Relaxed structures from a DFT study of interstitial Pt in SiC (F-43m)

They can include metastable forms and reference structures, such as a clean host or a free molecule. Learned potentials proposed many of the starting structures, and made any amorphous part.

A periodic cell (C36PtSi36, charge +4), relaxed in r2SCAN:
73
Lattice="0 -4.3567 8.7134 8.7134 0 4.3567 -4.3567 8.7134 0" pbc="T T T"
Si -0.001 0.002 0.021
C 1.101 1.072 1.103
C -1.084 3.254 1.094
Si 2.227 -0.014 2.142
Si -2.159 4.39 2.135
Si 0.043 2.197 2.168
Si 0.025 6.526 2.183
C 1.203 -1.207 3.175
C -1.079 1.07 3.255
C 3.253 1.056 3.285
C 1.106 3.26 3.259
C -1.063 5.413 3.263
C 3.274 5.438 3.274
C 1.095 7.617 3.275
Si 0.196 -0.199 4.177
Si 2.189 2.195 4.323
Si 0.053 4.359 4.326
Si 4.361 -0.025 4.366
Si 6.547 2.119 4.415
Si 4.311 4.354 4.393
Si -2.118 6.477 4.37
Si 2.177 6.535 4.358
C 5.454 5.438 5.409
C 3.27 -1.107 5.453
Pt -1.081 1.08 5.455
C 1.114 1.074 5.456
C 5.439 1.062 5.477
C -1.072 3.275 5.457
C 3.229 3.259 5.457
C -3.255 5.439 5.452
C 1.094 5.438 5.452
C 3.273 7.62 5.457
Si 6.502 -0.053 6.532
Si 4.312 2.159 6.503
Si 2.213 4.401 6.541
Si -0.002 6.514 6.537
Si 4.36 6.501 6.493
Si 0.038 -2.204 6.585
Si 2.205 -0.051 6.576
Si -2.198 4.366 6.581
Si 0.198 2.357 6.734
C 5.349 3.363 7.527
C 1.107 -1.11 7.644
C 5.438 -1.108 7.631
C -1.069 1.088 7.649
C 3.271 1.083 7.637
C -3.264 3.275 7.642
C -1.074 5.431 7.637
C 3.277 5.479 7.631
C 1.205 3.364 7.736
Si 6.353 2.355 8.533
Si 2.196 -2.197 8.731
Si 6.501 -2.191 8.698
Si 0.049 -0.038 8.74
Si 4.345 -0.046 8.694
Si -2.196 2.213 8.725
Si 4.324 4.401 8.734
Si 2.235 2.167 8.774
Si 0.015 4.392 8.763
C 5.461 -3.258 9.838
C 3.283 -1.101 9.818
C 7.631 -1.114 9.818
C 1.106 1.082 9.805
C 5.43 1.08 9.818
C -1.054 3.25 9.788
C 3.297 3.273 9.828
Si 4.321 -2.226 10.906
Si 2.198 0 10.891
Si 4.351 2.211 10.944
Si 2.186 4.353 10.918
Si 6.35 -0.194 11.088
C 7.629 -3.271 11.998
C 5.352 -1.201 12.1

A periodic cell (C36PtSi36, charge +2), relaxed in r2SCAN:
73
Lattice="0 -4.3567 8.7134 8.7134 0 4.3567 -4.3567 8.7134 0" pbc="T T T"
C 1.082 1.079 1.088
C -1.102 3.228 1.089
Si -2.183 4.344 2.141
Si 0.005 6.541 2.141
Si 2.164 -0.014 2.17
Si -0.004 2.155 2.161
C 1.073 -1.104 3.245
C -1.087 1.004 3.171
C -1.108 5.465 3.195
C 1.092 7.601 3.248
C 3.257 1.055 3.252
C 1.08 3.239 3.253
C 3.251 5.419 3.267
Si 0.099 4.478 4.232
Si -0.014 -0.032 4.343
Si 4.348 -0.039 4.332
Si 2.186 2.152 4.328
Si 4.341 4.336 4.346
Si -2.193 6.529 4.323
Si 2.193 6.531 4.338
Si 8.683 0.012 4.377
Si 6.517 2.14 4.36
C 3.286 -1.153 5.422
C 1.171 0.995 5.416
C 5.427 1.046 5.43
C 3.243 3.242 5.413
C -1.089 3.899 5.419
C 5.422 5.422 5.437
C -3.34 5.497 5.413
C 1.135 5.455 5.445
C 3.265 7.587 5.42
Pt -1.705 2.265 6.051
Si -0.043 -2.176 6.531
Si 2.226 -0.093 6.52
Si 6.52 -0.081 6.47
Si 4.304 2.14 6.47
Si 2.2 4.341 6.515
Si 0.014 6.508 6.521
Si 4.344 6.514 6.527
Si -2.273 4.596 6.613
Si 0.339 1.94 6.721
C 5.389 3.258 7.544
C 1.089 -1.125 7.62
C 5.449 -1.122 7.608
C 3.266 1.048 7.612
C 3.264 5.42 7.611
C -1.104 0.988 7.707
C -3.302 3.297 7.653
C 1.154 3.258 7.658
C -1.07 5.492 7.678
Si 6.331 1.949 8.365
Si 2.171 -2.184 8.746
Si 6.525 -2.218 8.693
Si 0.022 -0.074 8.747
Si 4.319 -0.087 8.682
Si 2.223 2.146 8.746
Si -0.003 4.343 8.713
Si 4.342 4.344 8.704
Si -2.203 2.179 8.78
C 5.444 -3.291 9.794
C 3.26 -1.116 9.811
C 7.6 -1.114 9.781
C 5.347 0.998 9.804
C 1.095 1.062 9.796
C -1.091 3.266 9.79
C 3.274 3.259 9.806
Si 4.341 -2.224 10.884
Si 6.502 -0.161 10.899
Si 2.185 -0.025 10.886
Si 4.284 2.177 10.911
Si 2.171 4.347 10.888
C 7.606 -3.277 11.978
C 5.411 -1.144 11.995

A periodic cell (C36PtSi36), relaxed in r2SCAN:
73
Lattice="0 -4.3567 8.7134 8.7134 0 4.3567 -4.3567 8.7134 0" pbc="T T T"
C 1.095 1.082 1.086
C -1.079 3.215 1.131
Si 0.023 6.545 2.145
Si 2.176 -0.01 2.168
Si 0.016 2.154 2.188
Si -2.173 4.351 2.173
C 3.278 1.054 3.239
C 1.124 3.256 3.231
C -1.07 5.481 3.206
C 1.083 -1.083 3.26
C -1.084 1.063 3.255
C 3.258 5.429 3.274
C 1.104 7.621 3.252
Si 4.365 -0.019 4.342
Si 2.228 2.17 4.296
Si 0.071 4.416 4.272
Si -2.17 6.537 4.322
Si -0.01 -0.002 4.367
Si 8.69 0.021 4.376
Si 6.526 2.162 4.376
Si 4.345 4.345 4.357
Si 2.194 6.549 4.351
C -1.136 3.514 5.175
C 3.289 -1.122 5.427
C 1.206 1.034 5.375
C 5.436 1.068 5.448
C 3.261 3.255 5.425
C -3.305 5.485 5.412
C 1.126 5.46 5.423
C 5.379 5.424 5.503
C 3.26 7.63 5.45
Si 0.4 2.275 6.415
Si -0.013 -2.175 6.535
Si 2.212 -0.047 6.523
Si 6.527 -0.018 6.531
Pt -1.72 2.144 6.525
Si 4.335 2.163 6.509
Si 2.229 4.394 6.513
Si -2.199 4.483 6.495
Si 0.024 6.52 6.51
Si 4.334 6.547 6.555
C 1.11 -1.121 7.614
C 5.445 -1.108 7.611
C 3.265 1.065 7.603
C 1.211 3.315 7.649
C 5.393 3.276 7.578
C -1.068 5.445 7.608
C 3.267 5.465 7.631
C -3.357 3.299 7.667
C -1.255 0.778 7.924
Si 6.502 2.191 8.566
Si 2.186 -2.202 8.703
Si 6.524 -2.188 8.707
Si 4.337 -0.041 8.684
Si 2.217 2.16 8.718
Si 0.003 4.339 8.685
Si 4.346 4.363 8.703
Si 0.045 -0.065 8.761
Si -2.223 2.134 8.855
C 5.439 -3.282 9.786
C 3.267 -1.119 9.781
C 7.614 -1.108 9.802
C 5.337 1.031 9.763
C 1.124 1.079 9.8
C -1.077 3.268 9.79
C 3.266 3.278 9.798
Si 4.336 -2.22 10.87
Si 6.48 -0.166 10.935
Si 2.205 -0.016 10.871
Si 4.281 2.175 10.894
Si 2.176 4.365 10.886
C 7.61 -3.258 11.982
C 5.373 -1.17 12.001

A periodic cell (C36PtSi36, charge +1, atomic moments summing to 0.6 μB), relaxed in r2SCAN:
73
Lattice="0 -4.3567 8.7134 8.7134 0 4.3567 -4.3567 8.7134 0" pbc="T T T"
C 1.097 1.083 1.085
C -1.096 3.197 1.147
Si 2.181 -0.001 2.174
Si 0.017 2.145 2.194
Si -2.179 4.345 2.182
Si 0.024 6.546 2.153
C 3.283 1.061 3.237
C 1.122 3.261 3.232
C -1.076 5.473 3.216
C 1.089 -1.082 3.258
C -1.082 1.055 3.256
C 3.26 5.433 3.268
C 1.104 7.623 3.253
Si 4.364 -0.017 4.342
Si 2.24 2.175 4.289
Si 0.072 4.426 4.265
Si -2.171 6.541 4.327
Si 2.196 6.553 4.346
Si -0.003 -0.004 4.36
Si 8.685 0.026 4.376
Si 6.522 2.149 4.376
Si 4.346 4.349 4.352
C -1.074 3.446 5.241
C 3.277 -1.109 5.428
C 1.181 1.065 5.375
C 5.435 1.065 5.45
C 3.266 3.261 5.425
C -3.285 5.468 5.416
C 1.122 5.465 5.421
C 3.265 7.627 5.448
C 5.387 5.422 5.5
Si 0.36 2.39 6.299
Si -0.006 -2.186 6.533
Si 2.2 -0.025 6.519
Si 6.527 -0.021 6.528
Si 4.341 2.164 6.511
Si 2.237 4.406 6.511
Si -2.188 4.476 6.514
Si 0.018 6.53 6.509
Pt -1.714 2.065 6.601
Si 4.338 6.551 6.557
C 1.102 -1.109 7.612
C 5.445 -1.107 7.611
C 3.261 1.074 7.599
C 1.184 3.318 7.617
C 5.409 3.269 7.595
C -1.07 5.452 7.611
C 3.277 5.464 7.627
C -3.353 3.304 7.652
C -1.304 0.719 7.989
Si 6.514 2.17 8.574
Si 2.186 -2.194 8.706
Si 6.529 -2.194 8.696
Si 4.331 -0.037 8.673
Si 2.202 2.166 8.697
Si 0.005 4.349 8.683
Si 4.349 4.36 8.704
Si 0.046 -0.107 8.802
Si -2.225 2.172 8.882
C 5.442 -3.278 9.78
C 3.27 -1.112 9.781
C 7.629 -1.123 9.789
C 5.346 1.045 9.754
C 1.113 1.084 9.79
C -1.069 3.278 9.801
C 3.255 3.278 9.786
Si 4.338 -2.221 10.864
Si 6.48 -0.196 10.889
Si 2.205 -0.01 10.867
Si 4.272 2.18 10.884
Si 2.173 4.366 10.881
C 7.611 -3.259 11.978
C 5.383 -1.166 12

A periodic cell (C36PtSi36, charge +3, atomic moments summing to 0.7 μB), relaxed in r2SCAN:
73
Lattice="0 -4.3567 8.7134 8.7134 0 4.3567 -4.3567 8.7134 0" pbc="T T T"
C 1.085 1.078 1.084
C -1.101 3.23 1.084
Si -2.18 4.339 2.143
Si 0.011 6.546 2.139
Si 2.167 -0.013 2.171
Si -0.007 2.156 2.16
C 1.075 -1.105 3.242
C -1.084 1.007 3.182
C -1.106 5.471 3.192
C 1.095 7.602 3.247
C 3.256 1.057 3.251
C 1.078 3.24 3.256
C 3.251 5.414 3.269
Si 0.115 4.504 4.218
Si -0.009 -0.04 4.34
Si 4.352 -0.035 4.329
Si 2.189 2.152 4.331
Si 4.344 4.329 4.347
Si -2.185 6.539 4.316
Si 2.195 6.537 4.339
Si 8.668 0.012 4.392
Si 6.517 2.137 4.362
C 3.287 -1.146 5.419
C 1.157 1.001 5.412
C 5.431 1.044 5.431
C 3.247 3.241 5.414
C -1.074 3.886 5.402
C 5.421 5.415 5.443
C -3.324 5.488 5.403
C 1.139 5.462 5.445
C 3.264 7.586 5.429
Pt -1.763 2.338 6.099
Si -0.041 -2.176 6.537
Si 2.226 -0.087 6.515
Si 6.519 -0.078 6.474
Si 4.31 2.139 6.468
Si 2.201 4.338 6.512
Si 0.02 6.519 6.514
Si 4.343 6.511 6.531
Si -2.309 4.607 6.65
Si 0.321 1.931 6.714
C 1.092 -1.123 7.614
C 5.451 -1.122 7.609
C 3.269 1.05 7.609
C 1.14 3.252 7.643
C 5.398 3.251 7.555
C 3.263 5.417 7.61
C -1.112 0.988 7.691
C -3.314 3.283 7.667
C -1.06 5.486 7.664
Si 6.336 1.941 8.374
Si 2.164 -2.181 8.741
Si 6.526 -2.221 8.692
Si 0.027 -0.075 8.749
Si 4.319 -0.085 8.671
Si 2.22 2.144 8.735
Si 0.004 4.336 8.715
Si 4.338 4.337 8.696
Si -2.198 2.169 8.803
C 5.444 -3.293 9.791
C 3.269 -1.113 9.81
C 7.607 -1.119 9.779
C 5.365 0.991 9.815
C 1.095 1.064 9.79
C -1.09 3.267 9.789
C 3.271 3.257 9.8
Si 4.345 -2.228 10.885
Si 6.504 -0.172 10.902
Si 2.183 -0.023 10.88
Si 4.263 2.167 10.903
Si 2.17 4.346 10.884
C 7.611 -3.282 11.975
C 5.414 -1.15 11.996

A periodic cell (C36PtSi36, charge +1, atomic moments summing to 0.6 μB), relaxed in r2SCAN:
73
Lattice="0 -4.3567 8.7134 8.7134 0 4.3567 -4.3567 8.7134 0" pbc="T T T"
C 1.002 1.138 1.03
C -1.119 3.289 1.074
Si 1.966 0.022 2.127
Si -0.038 2.225 2.177
Si -2.202 4.363 2.174
Si 2.156 4.383 2.173
Si -0.017 6.412 2.162
Pt 4.22 0.081 2.644
C 2.889 1.481 3.046
C 1.052 -1.078 3.291
C -1.068 1.114 3.296
C 1.014 3.352 3.262
C 3.286 5.417 3.269
C -1.129 5.454 3.282
C 1.271 7.452 3.272
Si 6.524 2.178 4.345
Si -0.002 0.026 4.384
Si -2.18 2.199 4.363
Si 2.068 2.291 4.4
Si -0.041 4.391 4.379
Si 4.358 4.35 4.365
Si 2.242 6.465 4.42
Si -2.182 6.565 4.362
Si 4.577 -0.203 4.716
C 5.431 5.448 5.445
C -3.276 5.464 5.44
C 3.253 -1.129 5.543
C 1.08 1.106 5.465
C 5.504 1.116 5.536
C -1.106 3.283 5.461
C 3.265 3.279 5.455
C 1.085 5.432 5.481
C 3.289 7.624 5.469
Si 0 -2.157 6.523
Si -0.022 2.186 6.542
Si -2.205 4.366 6.533
Si 4.36 6.527 6.546
Si 2.165 0.026 6.557
Si 6.594 0.009 6.59
Si 4.349 2.203 6.553
Si 2.181 4.354 6.555
Si 0.005 6.502 6.597
C 1.07 -1.071 7.61
C 5.454 -1.071 7.627
C -1.111 1.092 7.612
C 3.263 1.115 7.611
C -3.298 3.27 7.607
C 1.088 3.258 7.614
C 5.444 3.28 7.625
C -1.12 5.444 7.635
C 3.274 5.447 7.618
Si -0.013 4.351 8.636
Si 2.15 -2.154 8.694
Si 6.566 -2.151 8.691
Si -0.025 0.001 8.691
Si 4.357 0.043 8.682
Si -2.22 2.16 8.68
Si 2.171 2.186 8.702
Si 4.368 4.37 8.702
C 5.476 -3.231 9.711
C 3.231 -1.013 9.732
C -1.142 3.229 9.71
C 7.623 -1.074 9.8
C 1.08 1.08 9.764
C 5.446 1.096 9.793
C 3.286 3.257 9.77
Si 4.342 -1.99 10.833
Si 6.535 0.011 10.878
Si 4.351 2.168 10.883
Si 2.287 4.359 10.862
C 7.619 -3.25 11.967
C 5.452 -1.067 11.984
Si 4.324 4.357 13.041

A periodic cell (C36PtSi36), relaxed in r2SCAN:
73
Lattice="0 -4.3567 8.7134 8.7134 0 4.3567 -4.3567 8.7134 0" pbc="T T T"
C -1.1 3.237 1.099
C 1.042 1.095 1.164
Si 2.173 -0.016 2.249
Si -0.028 2.158 2.206
Si -2.188 4.287 2.222
Si 2.17 4.303 2.18
Si 0.028 6.477 2.196
C 1.063 -1.105 3.261
C -1.102 1.053 3.274
C 3.277 1.077 3.279
C 1.099 3.225 3.255
C -1.081 5.402 3.272
C 3.228 5.361 3.262
C 1.107 7.585 3.277
Si 4.374 -0.014 4.344
Si 0.05 4.32 4.311
Si -2.17 6.549 4.301
Si -0.018 -0.027 4.367
Si 2.166 2.147 4.365
Si 6.53 2.153 4.363
Si 4.327 4.301 4.367
Si 2.188 6.484 4.354
Si 4.205 8.632 4.417
C -1.039 3.199 5.333
C -3.309 5.474 5.327
C 3.275 -1.088 5.406
C 1.071 1.06 5.449
C 5.448 1.062 5.448
C 1.103 5.405 5.419
C 3.249 3.218 5.455
C 5.4 5.326 5.538
C 3.189 7.568 5.523
Si -1.99 4.527 6.13
Si 0.005 -2.223 6.536
Si 2.178 -0.025 6.517
Si 4.346 2.134 6.534
Si -0.03 2.152 6.541
Si 2.168 4.323 6.524
Si 0.071 6.578 6.464
Si 6.52 -0.015 6.567
Si 4.327 6.491 6.559
C 1.082 -1.111 7.608
C 5.463 -1.083 7.629
C -1.107 1.032 7.625
C 3.263 1.042 7.619
C 1.094 3.218 7.612
C 5.429 3.202 7.642
C 3.233 5.401 7.629
C -0.874 5.646 7.615
Pt -2.17 4.245 8.237
Si 6.531 -2.196 8.714
Si 2.187 -2.098 8.729
Si -0.008 -0.038 8.715
Si 4.364 -0.033 8.708
Si 2.176 2.128 8.704
Si 6.517 2.116 8.704
Si 0.133 4.332 8.741
Si 4.325 4.307 8.69
Si -2.248 1.96 8.777
C 5.476 -3.281 9.842
C 3.287 -1.099 9.825
C 7.621 -1.129 9.811
C 1.093 1.037 9.797
C 5.441 1.039 9.797
C 3.25 3.221 9.788
C -1.058 3.183 9.912
Si 4.358 -2.201 10.902
Si 6.521 -0.045 10.889
Si 4.301 2.082 10.867
Si 2.191 4.314 10.902
C 7.619 -3.304 11.988
C 5.439 -1.121 11.994
C 5.109 2.905 12.201

A periodic cell (C72PtSi72, charge +2), relaxed in r2SCAN:
145
Lattice="-8.7134 -6.535 6.535 -8.7134 -6.535 -6.535 8.7134 -6.535 6.535" pbc="T T T"
C -9.81 -7.624 -5.438
Si -8.714 -8.706 -4.35
Si -6.534 -6.523 -4.35
C -9.791 -9.792 -3.268
C -7.609 -7.63 -3.273
C -5.444 -5.439 -3.27
Si -13.058 -10.867 -2.171
Si -10.898 -8.714 -2.191
Si -6.528 -8.722 -2.191
Si -8.696 -6.549 -2.189
Si -4.359 -6.529 -2.188
C -11.973 -9.793 -1.087
C -7.623 -9.815 -1.105
C -3.269 -9.804 -1.097
C -9.815 -7.624 -1.116
C -5.446 -7.626 -1.102
C -3.268 -5.447 -1.095
C -14.141 -11.902 -1.014
Si -6.537 -10.959 -0.072
Si -8.759 -8.728 -0.062
Si -13.071 -13.062 0.018
Si -0.034 -13.037 0.035
Si -10.896 -10.898 -0.009
Si -2.19 -10.886 0.003
Si -4.352 -8.71 -0.033
Si -0.003 -8.712 0.002
Si -6.529 -6.523 -0.039
Si -2.17 -6.534 -0.014
Si -0.006 -4.362 0.007
Si -4.353 -4.326 -0.039
Si -2.184 -2.174 0.006
C -5.43 -9.875 0.991
C -7.672 -7.609 1.015
C -5.458 -5.401 1.033
C -14.152 -14.154 1.099
C -9.782 -14.156 1.107
C -11.977 -11.982 1.091
C -7.618 -12.001 1.073
C -3.272 -11.986 1.088
C 1.089 -11.967 1.1
C -9.803 -9.812 1.08
C -1.089 -9.803 1.084
C -3.269 -7.629 1.085
C 1.085 -7.632 1.096
C -1.091 -5.449 1.087
C -3.267 -3.268 1.084
C 1.078 -3.277 1.102
Si -6.739 -8.936 1.818
Si -8.754 -10.957 2.141
Si -4.25 -6.385 2.067
Si -8.704 -15.248 2.184
Si -10.9 -13.08 2.179
Si -6.534 -13.097 2.162
Si -2.184 -13.078 2.179
Si -13.067 -10.887 2.181
Si -4.357 -10.911 2.176
Si 0 -10.888 2.182
Si -10.895 -8.721 2.174
Si -2.153 -8.71 2.169
Si 2.178 -8.708 2.189
Si 0.002 -6.537 2.175
Si 2.181 -4.369 2.184
Si -2.148 -4.328 2.169
C -9.823 -16.313 3.262
C -11.991 -14.158 3.265
C -7.617 -14.165 3.271
C -3.273 -14.168 3.259
C -9.812 -12.002 3.268
C -5.438 -12.012 3.259
C -1.063 -12.013 3.257
C -7.708 -9.88 3.273
C -3.173 -9.875 3.251
C -11.973 -9.805 3.267
C 1.086 -9.801 3.266
C -9.811 -7.62 3.262
C -1.084 -7.627 3.265
C 3.272 -7.63 3.263
C -5.442 -6.957 3.262
C 1.089 -5.454 3.262
C -3.217 -5.402 3.279
C 3.271 -3.278 3.262
Pt -6.06 -8.601 3.879
Si 2.178 -10.884 4.347
Si 4.361 -8.709 4.347
Si 2.179 -6.554 4.337
Si -2.144 -6.525 4.349
Si 0.001 -4.363 4.343
Si 4.361 -4.366 4.347
Si -8.764 -17.379 4.365
Si -6.532 -15.253 4.361
Si -10.906 -15.242 4.352
Si -8.725 -13.096 4.354
Si -4.346 -13.097 4.36
Si -6.549 -11.045 4.37
Si -2.111 -10.958 4.363
Si -10.895 -10.898 4.353
Si -8.791 -8.7 4.377
Si 0.005 -8.719 4.353
Si -6.635 -6.262 4.457
Si -3.999 -8.935 4.561
C -9.81 -14.168 5.444
C -3.255 -12.002 5.444
C 1.09 -11.979 5.432
C -1.079 -9.814 5.449
C 3.267 -9.789 5.424
C 1.088 -7.629 5.435
C 5.452 -7.628 5.442
C 3.277 -5.481 5.411
C -1.08 -5.444 5.445
C -9.816 -18.501 5.451
C -7.629 -16.331 5.452
C -5.443 -14.167 5.451
C -7.647 -12.02 5.47
C -5.45 -9.879 5.53
C -9.814 -9.812 5.459
C -7.661 -7.58 5.484
C -3.195 -7.608 5.495
Si -4.351 -15.247 6.542
Si -2.17 -13.085 6.537
Si 0.012 -10.898 6.535
Si 2.178 -8.713 6.52
Si 0.003 -6.548 6.522
Si 4.36 -6.547 6.527
Si -6.539 -17.378 6.585
Si -6.533 -13.097 6.552
Si -4.323 -10.956 6.578
Si -6.554 -8.7 6.614
Si -2.12 -8.726 6.584
C -5.439 -16.314 7.648
C -3.259 -14.163 7.626
C -5.444 -12.004 7.637
C -1.087 -11.984 7.618
C -3.261 -9.81 7.626
C 1.089 -9.793 7.614
C 3.269 -7.634 7.612
Si -4.349 -13.084 8.722
Si -0.017 -13.064 8.715
Si -2.172 -10.897 8.718
Si 2.171 -10.867 8.7
Si -4.354 -8.721 8.719
Si 4.354 -8.719 8.706
C -3.262 -11.984 9.799
C 1.013 -11.902 9.785
C 3.268 -9.808 9.802
Si -2.184 -13.062 10.897

A periodic cell (C72PtSi72), relaxed in r2SCAN:
145
Lattice="-8.7134 -6.535 6.535 -8.7134 -6.535 -6.535 8.7134 -6.535 6.535" pbc="T T T"
Si -8.703 -8.709 -4.357
Si -6.535 -6.533 -4.35
C -7.623 -7.62 -3.259
C -5.45 -5.441 -3.261
C -5.531 -9.831 -3.177
Si -8.707 -10.867 -2.195
Si -10.89 -8.712 -2.187
Si -4.373 -10.909 -2.146
Si -6.571 -8.706 -2.132
Si -4.383 -6.514 -2.142
C -5.452 -11.988 -1.071
C -11.977 -9.8 -1.098
C -7.646 -9.795 -1.065
C -3.282 -9.816 -1.059
C -9.808 -7.626 -1.093
C -5.466 -7.613 -1.063
C -3.271 -5.431 -1.07
Si -8.629 -12.984 -0.074
Si -10.885 -10.881 -0.014
Si -6.517 -10.863 0.005
Si -2.181 -10.911 0.013
Si -8.73 -8.711 0.01
Si -4.362 -8.701 0.013
Si 0.003 -8.728 0.009
Si -6.554 -6.528 0.013
Si -2.175 -6.52 0.01
Si -4.364 -4.35 0.009
Si -2.178 -2.186 0.016
Si 0.008 -0.014 0.012
C -5.456 -14.164 1.097
C -9.575 -13.917 1.083
C -11.985 -11.964 1.079
C -3.273 -11.994 1.095
C 1.097 -11.988 1.09
C -7.583 -11.933 1.081
C -9.812 -9.803 1.097
C -5.436 -9.786 1.096
C -1.092 -9.814 1.09
C -7.638 -7.624 1.095
C -3.262 -7.614 1.091
C 1.081 -7.643 1.088
C -5.452 -5.444 1.091
C -1.082 -5.433 1.089
C -3.274 -3.263 1.092
C 1.099 -3.267 1.092
C -1.084 -1.098 1.093
Si -13.232 -15.307 2.246
Si -8.586 -15.238 2.211
Si -6.528 -13.051 2.176
Si -2.179 -13.084 2.174
Si -10.88 -12.949 2.204
Si -13.074 -10.886 2.184
Si -8.701 -10.879 2.174
Si -4.357 -10.893 2.175
Si 0.004 -10.904 2.17
Si -10.895 -8.714 2.187
Si -6.541 -8.708 2.175
Si -2.176 -8.714 2.169
Si 2.192 -8.722 2.162
Si -8.716 -6.543 2.19
Si -4.36 -6.528 2.171
Si 0.007 -6.531 2.166
Si 2.168 -4.378 2.182
Si -2.174 -4.335 2.164
C 1.116 -9.813 3.232
C -1.081 -7.616 3.246
C -3.271 -5.411 3.232
C -5.452 -16.341 3.272
C -3.272 -14.167 3.261
C -7.588 -14.137 3.308
C -5.441 -11.977 3.267
C -1.089 -11.997 3.252
C -9.784 -11.944 3.305
C -11.981 -9.805 3.276
C -7.624 -9.797 3.266
C -3.265 -9.804 3.254
C -9.807 -7.63 3.281
C -5.453 -7.622 3.252
C 3.268 -7.642 3.263
C 1.084 -5.452 3.267
C -1.083 -3.254 3.254
C -9.776 -16.388 3.376
C -12.027 -14.132 3.364
Si -4.355 -13.076 4.348
Si -6.538 -10.89 4.349
Si -2.183 -10.91 4.322
Si -4.371 -8.72 4.321
Si 0.059 -8.704 4.287
Si -2.167 -6.473 4.288
Si 2.198 -6.534 4.34
Si -8.695 -17.46 4.394
Si -10.895 -15.251 4.445
Si -6.52 -15.254 4.38
Si -8.709 -13.062 4.373
Si -0.005 -13.069 4.359
Si -10.891 -10.875 4.382
Si 2.172 -10.892 4.358
Si -8.71 -8.714 4.361
Si 4.353 -8.722 4.363
Si -6.528 -6.543 4.359
Si -4.356 -4.356 4.355
C -1.023 -9.827 5.319
C -3.293 -7.555 5.32
C -7.62 -11.979 5.449
C -3.266 -11.99 5.426
C -5.449 -9.804 5.427
C 3.262 -9.807 5.446
C -7.62 -7.629 5.447
C 1.121 -7.617 5.41
C -1.08 -5.409 5.408
C -7.61 -16.349 5.464
C -5.436 -14.163 5.451
C -9.791 -14.149 5.472
C 1.074 -11.974 5.454
C -9.797 -9.794 5.46
C 5.437 -7.654 5.477
C -5.436 -5.456 5.45
Si -1.968 -8.498 6.125
Si -6.52 -17.436 6.542
Si -4.346 -15.249 6.533
Si -6.553 -13.095 6.535
Si -2.185 -13.076 6.526
Si -8.704 -10.887 6.537
Si -4.408 -10.949 6.508
Si -0.021 -10.878 6.542
Si -6.532 -8.722 6.526
Si 2.183 -8.708 6.524
Si -4.343 -6.551 6.539
Si 4.349 -6.546 6.546
C -5.431 -16.339 7.618
C -3.265 -14.161 7.626
C -5.492 -12.033 7.619
C -1.099 -11.999 7.627
C 1.104 -9.809 7.617
C -5.456 -7.634 7.625
C -3.598 -10.134 7.855
Pt -2.189 -8.759 8.224
Si -4.374 -13.091 8.716
Si 2.18 -10.902 8.72
Si 4.35 -8.717 8.717
Si -2.243 -11.068 8.78
C 1.093 -11.992 9.811
C -3.3 -12.072 9.895
Si -2.182 -13.114 10.944
C -1.086 -12.007 12.008
